Crystal record: Ti2Au (I4/mmm)

This crystal was built from Ti2Cu (I4/mmm) by replacing Cu by Au.

r2SCAN: meta-GGA DFT (our DFT code), gave the structure
HSE06: hybrid DFT (our DFT code), relaxed for itself

Computing times, on virtual CPUs of a shared AMD EPYC server
Method | k-points | One run
r2SCAN (our DFT code) | 12×12×12 | 27 s on 1 CPU
r2SCAN+SOC (our DFT code) | 12×12×12 | 48 s on 1 CPU
HSE06 (our DFT code) | 10×10×10 | 30 s on 4 CPUs
PBEsol+DMFT (w2dynamics) | 18×18×18 | not given
One run is the wall time to compute the 3-atom cell from scratch, at fixed geometry with those k-points, plus any analysis of its bands, orbitals and charges, which differs between methods. DMFT's k-points and times are for primitive cells, which can have fewer atoms, and one run covers its bands and all the iterations of its loop.

The plasma energy is the unscreened one, from the bands' slopes on the Fermi surface, which was sampled on a fine grid of its own, and not on the k-mesh. It is not the plasmon's energy, which is shifted by transitions between bands. Among metals that have been measured, Drude fits to optical data mostly come within 10% of such values for simple and noble metals. They are up to about 40% lower for transition metals and their compounds, and lower still for strongly correlated ones. The mean over directions is a root mean square. Spin-orbit coupling can matter with Au: in tests on metals with 5d elements, it lowered the plasma energy by 5% typically and 17% at most. The product ρλ of resistivity and mean free path follows from the Fermi surface alone, which was sampled on a fine grid of its own, and not on the k-mesh. It assumes one mean free path λ for all electrons, and gives neither ρ nor λ by itself. The smaller it is, the less resistivity a thin film's or wire's surfaces add. As a guide to real films it is rough: among metals that have been measured, fits to resistivity against thickness match it for some, and are larger for most, at times tenfold. The mean over directions is a harmonic one. Spin-orbit coupling can matter with Au: in tests on W and Pt, it raised ρλ by 10 to 25%. HSE06 tends to make a metal's bands too wide and its moments too large, so a GGA is often nearer to measurement.

Method | Formation energy (eV/atom) | Volume per atom (Å³) | Drude plasma energy (mean over directions), in eV | Resistivity times mean free path, ρλ (mean over directions), in 10⁻¹⁶ Ω m²
r2SCAN | −0.379 | 16.99 | 3.75 | 18.4
HSE06 | −0.356 | 16.89 | n/a | n/a

It has no band gap in r2SCAN, and the states at the Fermi level are mainly Ti d. It has none in HSE06 either. Dynamical mean-field theory (PBEsol+DMFT in w2dynamics; U = 3.7 eV and J = 0.57 eV on Ti d) describes the paramagnet at 600 K. Such results depend on U and J. The paramagnet is a Fermi liquid. It has a mass enhancement of 1.2 and no large unscreened d moment.

At 0 K, PBEsol in our DFT code finds an imaginary vibration in a supercell of 375 atoms, which may only come from too few k-points, though PBEsol in the program GPAW finds no imaginary vibration at the zone centre.

The crystal is tetragonal (I4/mmm). Its primitive cell in JSON:
{"lattice_angstrom": [[-3.02, 0.0, 0.0], [0.0, 3.02, 0.0], [1.51, -1.51, -5.5869]], "species": ["Ti", "Ti", "Au"], "fractional": [[0.6679, 0.6679, 0.3358], [0.3321, 0.3321, 0.6642], [0.0, 0.0, 0.0]]}